Relaxed structures: TiCu4ZnAl2

In TiCu4ZnAl2, one Zn atom in 4 was replaced by Li, Ga or Au. All runs used one cell of 32 atoms, in which the atoms and the lattice relaxed.

TiCu4ZnAl2 (P4/mmm), relaxed in r2SCAN:
{"group": "P4/mmm", "cell": {"a": 4.009, "c": 6.545}, "sites": [["Al", "1b", 0, 0, 0.5], ["Al", "1c", 0.5, 0.5, 0], ["Cu", "4i", 0, 0.5, 0.26], ["Ti", "1a", 0, 0, 0], ["Zn", "1d", 0.5, 0.5, 0.5]]}

TiCu4ZnAl2 (P4/mmm), relaxed in PBEsol:
{"group": "P4/mmm", "cell": {"a": 3.989, "c": 6.544}, "sites": [["Al", "1b", 0, 0, 0.5], ["Al", "1c", 0.5, 0.5, 0], ["Cu", "4i", 0, 0.5, 0.2594], ["Ti", "1a", 0, 0, 0], ["Zn", "1d", 0.5, 0.5, 0.5]]}

TiCu4ZnAl2 (P4/mmm), relaxed in r2SCAN+SOC:
{"group": "P4/mmm", "cell": {"a": 4.009, "c": 6.545}, "sites": [["Al", "1b", 0, 0, 0.5], ["Al", "1c", 0.5, 0.5, 0], ["Cu", "4i", 0, 0.5, 0.26], ["Ti", "1a", 0, 0, 0], ["Zn", "1d", 0.5, 0.5, 0.5]]}

TiCu4ZnAl2 (P4/mmm), relaxed in HSE06:
{"group": "P4/mmm", "cell": {"a": 4.037, "c": 6.621}, "sites": [["Al", "1b", 0, 0, 0.5], ["Al", "1c", 0.5, 0.5, 0], ["Cu", "4i", 0, 0.5, 0.2587], ["Ti", "1a", 0, 0, 0], ["Zn", "1d", 0.5, 0.5, 0.5]]}

Li substituting for Zn in TiCu4ZnAl2 (P4/mmm), 1 in 4, relaxed in r2SCAN:
{"group": "I4/mmm", "cell": {"a": 8.417, "c": 11.836}, "sites": [["Al", "4d", 0, 0.5, 0.25], ["Al", "4e", 0, 0, 0.2472], ["Al", "8h", 0.2483, 0.2483, 0], ["Cu", "16n", 0, 0.2487, 0.3759], ["Cu", "16n", 0, 0.2512, 0.1248], ["Li", "2a", 0, 0, 0], ["Ti", "8f", 0.25, 0.25, 0.25], ["Zn", "2b", 0, 0, 0.5], ["Zn", "4c", 0, 0.5, 0]]}

Li substituting for Zn in TiCu4ZnAl2 (P4/mmm), 1 in 4, relaxed in PBEsol:
{"group": "I4/mmm", "cell": {"a": 8.383, "c": 11.816}, "sites": [["Al", "4d", 0, 0.5, 0.25], ["Al", "4e", 0, 0, 0.2529], ["Al", "8h", 0.2481, 0.2481, 0.5], ["Cu", "16n", 0, 0.2486, 0.1241], ["Cu", "16n", 0, 0.2512, 0.3751], ["Li", "2b", 0, 0, 0.5], ["Ti", "8f", 0.25, 0.25, 0.25], ["Zn", "2a", 0, 0, 0], ["Zn", "4c", 0, 0.5, 0]]}

Li substituting for Zn in TiCu4ZnAl2 (P4/mmm), 1 in 4, relaxed in r2SCAN+SOC:
{"group": "I4/mmm", "cell": {"a": 8.417, "c": 11.836}, "sites": [["Al", "4d", 0, 0.5, 0.25], ["Al", "4e", 0, 0, 0.2528], ["Al", "8h", 0.2483, 0.2483, 0.5], ["Cu", "16n", 0, 0.2487, 0.1241], ["Cu", "16n", 0, 0.2512, 0.3752], ["Li", "2b", 0, 0, 0.5], ["Ti", "8f", 0.25, 0.25, 0.25], ["Zn", "2a", 0, 0, 0], ["Zn", "4c", 0, 0.5, 0]]}

Li substituting for Zn in TiCu4ZnAl2 (P4/mmm), 1 in 4, relaxed in HSE06:
{"group": "I4/mmm", "cell": {"a": 8.522, "c": 11.818}, "sites": [["Al", "4d", 0, 0.5, 0.25], ["Al", "4e", 0, 0, 0.2473], ["Al", "8h", 0.2484, 0.2484, 0], ["Cu", "16n", 0, 0.2485, 0.3743], ["Cu", "16n", 0, 0.2499, 0.1261], ["Li", "2a", 0, 0, 0], ["Ti", "8f", 0.25, 0.25, 0.25], ["Zn", "2b", 0, 0, 0.5], ["Zn", "4c", 0, 0.5, 0]]}

Ga substituting for Zn in TiCu4ZnAl2 (P4/mmm), 1 in 4, relaxed in r2SCAN:
{"group": "I4/mmm", "cell": {"a": 8.042, "c": 13.048}, "sites": [["Al", "4d", 0, 0.5, 0.25], ["Al", "4e", 0, 0, 0.2488], ["Al", "8h", 0.2484, 0.2484, 0], ["Cu", "16n", 0, 0.2497, 0.3799], ["Cu", "16n", 0, 0.2509, 0.1204], ["Ga", "2b", 0, 0, 0.5], ["Ti", "8f", 0.25, 0.25, 0.25], ["Zn", "2a", 0, 0, 0], ["Zn", "4c", 0, 0.5, 0]]}

Ga substituting for Zn in TiCu4ZnAl2 (P4/mmm), 1 in 4, relaxed in PBEsol:
{"group": "I4/mmm", "cell": {"a": 7.999, "c": 13.059}, "sites": [["Al", "4d", 0, 0.5, 0.25], ["Al", "4e", 0, 0, 0.249], ["Al", "8h", 0.2481, 0.2481, 0], ["Cu", "16n", 0, 0.25, 0.3797], ["Cu", "16n", 0, 0.2508, 0.1208], ["Ga", "2b", 0, 0, 0.5], ["Ti", "8f", 0.25, 0.25, 0.25], ["Zn", "2a", 0, 0, 0], ["Zn", "4c", 0, 0.5, 0]]}

Ga substituting for Zn in TiCu4ZnAl2 (P4/mmm), 1 in 4, relaxed in r2SCAN+SOC:
{"group": "I4/mmm", "cell": {"a": 8.042, "c": 13.048}, "sites": [["Al", "4d", 0, 0.5, 0.25], ["Al", "4e", 0, 0, 0.2488], ["Al", "8h", 0.2484, 0.2484, 0], ["Cu", "16n", 0, 0.2497, 0.3799], ["Cu", "16n", 0, 0.2509, 0.1204], ["Ga", "2b", 0, 0, 0.5], ["Ti", "8f", 0.25, 0.25, 0.25], ["Zn", "2a", 0, 0, 0], ["Zn", "4c", 0, 0.5, 0]]}

Ga substituting for Zn in TiCu4ZnAl2 (P4/mmm), 1 in 4, relaxed in HSE06:
{"group": "I4/mmm", "cell": {"a": 8.094, "c": 13.213}, "sites": [["Al", "4d", 0, 0.5, 0.25], ["Al", "4e", 0, 0, 0.2488], ["Al", "8h", 0.2485, 0.2485, 0], ["Cu", "16n", 0, 0.2496, 0.3793], ["Cu", "16n", 0, 0.251, 0.121], ["Ga", "2b", 0, 0, 0.5], ["Ti", "8f", 0.25, 0.25, 0.25], ["Zn", "2a", 0, 0, 0], ["Zn", "4c", 0, 0.5, 0]]}

Au substituting for Zn in TiCu4ZnAl2 (P4/mmm), 1 in 4, relaxed in r2SCAN:
{"group": "I4/mmm", "cell": {"a": 8.037, "c": 13.17}, "sites": [["Al", "4d", 0, 0.5, 0.25], ["Al", "4e", 0, 0, 0.2485], ["Al", "8h", 0.2481, 0.2481, 0.5], ["Au", "2b", 0, 0, 0.5], ["Cu", "16n", 0, 0.2505, 0.119], ["Cu", "16n", 0, 0.2586, 0.376], ["Ti", "8f", 0.25, 0.25, 0.25], ["Zn", "2a", 0, 0, 0], ["Zn", "4c", 0, 0.5, 0]]}

Au substituting for Zn in TiCu4ZnAl2 (P4/mmm), 1 in 4, relaxed in PBEsol:
{"group": "I4/mmm", "cell": {"a": 7.992, "c": 13.176}, "sites": [["Al", "4d", 0, 0.5, 0.25], ["Al", "4e", 0, 0, 0.2492], ["Al", "8h", 0.2479, 0.2479, 0.5], ["Au", "2b", 0, 0, 0.5], ["Cu", "16n", 0, 0.2502, 0.1193], ["Cu", "16n", 0, 0.2585, 0.3757], ["Ti", "8f", 0.25, 0.25, 0.25], ["Zn", "2a", 0, 0, 0], ["Zn", "4c", 0, 0.5, 0]]}

Au substituting for Zn in TiCu4ZnAl2 (P4/mmm), 1 in 4, relaxed in r2SCAN+SOC:
{"group": "I4/mmm", "cell": {"a": 8.033, "c": 13.175}, "sites": [["Al", "4d", 0, 0.5, 0.25], ["Al", "4e", 0, 0, 0.2483], ["Al", "8h", 0.2478, 0.2478, 0.5], ["Au", "2b", 0, 0, 0.5], ["Cu", "16n", 0, 0.2506, 0.1189], ["Cu", "16n", 0, 0.2582, 0.376], ["Ti", "8f", 0.25, 0.25, 0.25], ["Zn", "2a", 0, 0, 0], ["Zn", "4c", 0, 0.5, 0]]}

Au substituting for Zn in TiCu4ZnAl2 (P4/mmm), 1 in 4, relaxed in HSE06:
{"group": "I4/mmm", "cell": {"a": 8.085, "c": 13.326}, "sites": [["Al", "4d", 0, 0.5, 0.25], ["Al", "4e", 0, 0, 0.2487], ["Al", "8h", 0.2475, 0.2475, 0.5], ["Au", "2b", 0, 0, 0.5], ["Cu", "16n", 0, 0.2506, 0.1195], ["Cu", "16n", 0, 0.2579, 0.3758], ["Ti", "8f", 0.25, 0.25, 0.25], ["Zn", "2a", 0, 0, 0], ["Zn", "4c", 0, 0.5, 0]]}
